Tetragonal TaTiVMo5 from first principles

This crystal was built from TaNb2Mo5 (I4/mmm) by replacing 50% of the Nb by Ti in an ordered pattern, then replacing Nb by V.

Structure relaxed by r2SCAN in our DFT code. Relaxed separately: the hybrid HSE06 (our DFT code), PBEsol (our DFT code) and the machine-learned potential PET-OMat-S.

Computing times, on virtual CPUs of a shared AMD EPYC server
Method | k-points | One run
r2SCAN (our DFT code) | 8×8×8 | 66 s on 1 CPU
r2SCAN (VASP) | 8×8×8 | not given
PBEsol (our DFT code) | 8×8×8 | 42 s on 1 CPU
r2SCAN+SOC (our DFT code) | 8×8×8 | 2.4 min on 4 CPUs
HSE06 (our DFT code) | 7×7×7 | 73 s on 6 CPUs
PET-OMat-S | n/a | under 1 s on 1 CPU
One run is the wall time to compute the 8-atom cell from scratch, at fixed geometry with those k-points, plus any analysis of its bands, orbitals and charges, which differs between methods.

HSE06 tends to make a metal's bands too wide and its moments too large, so a GGA is often nearer to measurement. The density of states is a broadened average over interpolated bands, and can be 20% or more from the value at the Fermi level itself.

The crystal is tetragonal (I4mm). Its primitive cell in POSCAR format:
TaTiVMo5
1.0
0 4.4497 0
-4.4497 0 0
-2.2248 -2.2248 6.2739
Ti V Mo Ta
1 1 5 1
Direct
0.2487 0.7513 0.4975
0.7513 0.2487 0.5026
0.4993 0.5007 0.9986
0.6267 0.8733 0.2534
0.3733 0.1267 0.7466
0.1267 0.3733 0.2534
0.8733 0.6267 0.7466
0.0006 0.9994 0.0013

Method | Formation energy (eV/atom) | Volume per atom (Å³) | Bulk modulus (GPa) | Density of states at E_F (states/eV per atom)
r2SCAN | −0.112 | 15.53 | n/a | 0.68
HSE06 | −0.099 | 15.33 | n/a | 0.58
PBEsol | −0.120 | 15.21 | n/a | 0.66
PET-OMat-S | −0.101 | 15.72 | 213 | n/a

It has no band gap in r2SCAN. It has none in HSE06 either.

At 0 K, PET-OMat-S finds no imaginary vibration in a supercell of 32 atoms.